Relaxed structures: HgZnS2

One point defect at a time was put into HgZnS2: Hg-on-Zn antisite (site 2 of 3); Hg vacancy (site 3 of 3). The perfect cell has 36 atoms. Its lattice was held, and the atoms relaxed.

HgZnS2 (P3m1), relaxed in PBE (Quantum ESPRESSO):
{"group": "P3m1", "cell": {"a": 4.023, "c": 20.001}, "sites": [["Hg", "1a", 0, 0, 0.5063], ["Hg", "1a", 0, 0, 0.9922], ["Hg", "1b", "1/3", "2/3", 0.3253], ["S", "1a", 0, 0, 0.3792], ["S", "1a", 0, 0, 0.8646], ["S", "1b", "1/3", "2/3", 0.1976], ["S", "1b", "1/3", "2/3", 0.5593], ["S", "1c", "2/3", "1/3", 0.0457], ["S", "1c", "2/3", "1/3", 0.7116], ["Zn", "1b", "1/3", "2/3", 0.6762], ["Zn", "1c", "2/3", "1/3", 0.1627], ["Zn", "1c", "2/3", "1/3", 0.8291]]}

A neutral Hg-on-Zn antisite (site 2 of 3) in HgZnS2 (P3m1), 36-atom cell, relaxed in PBE (Quantum ESPRESSO):
{"group": "P31m", "cell": {"a": 6.967, "c": 20.001}, "sites": [["Hg", "1a", 0, 0, 0.3253], ["Hg", "1a", 0, 0, 0.6726], ["Hg", "2b", "1/3", "2/3", 0.6775], ["Hg", "3c", 0, 0.6575, 0.4961], ["Hg", "3c", 0, 0.6682, 0.0064], ["S", "1a", 0, 0, 0.452], ["S", "1a", 0, 0, 0.8015], ["S", "2b", "1/3", "2/3", 0.4401], ["S", "2b", "1/3", "2/3", 0.8041], ["S", "3c", 0, 0.3341, 0.9538], ["S", "3c", 0, 0.3547, 0.2849], ["S", "3c", 0, 0.6629, 0.6228], ["S", "3c", 0, 0.6691, 0.1336], ["Zn", "2b", "1/3", "2/3", 0.3231], ["Zn", "3c", 0, 0.3313, 0.8372], ["Zn", "3c", 0, 0.336, 0.1681]]}

A neutral Hg vacancy (site 3 of 3) in HgZnS2 (P3m1), 36-atom cell, spin-polarized, relaxed in PBE (Quantum ESPRESSO):
{"group": "P31m", "cell": {"a": 6.967, "c": 20.001}, "sites": [["Hg", "1a", 0, 0, 0.4955], ["Hg", "2b", "1/3", "2/3", 0.4937], ["Hg", "2b", "1/3", "2/3", 0.9971], ["Hg", "3c", 0, 0.3351, 0.6787], ["S", "1a", 0, 0, 0.1343], ["S", "1a", 0, 0, 0.6226], ["S", "2b", "1/3", "2/3", 0.1316], ["S", "2b", "1/3", "2/3", 0.6213], ["S", "3c", 0, 0.3323, 0.44], ["S", "3c", 0, 0.3354, 0.8055], ["S", "3c", 0, 0.6659, 0.2864], ["S", "3c", 0, 0.7005, 0.9604], ["Zn", "3c", 0, 0.3325, 0.3204], ["Zn", "3c", 0, 0.6677, 0.845], ["Zn", "3c", 0, 0.6721, 0.1645]]}
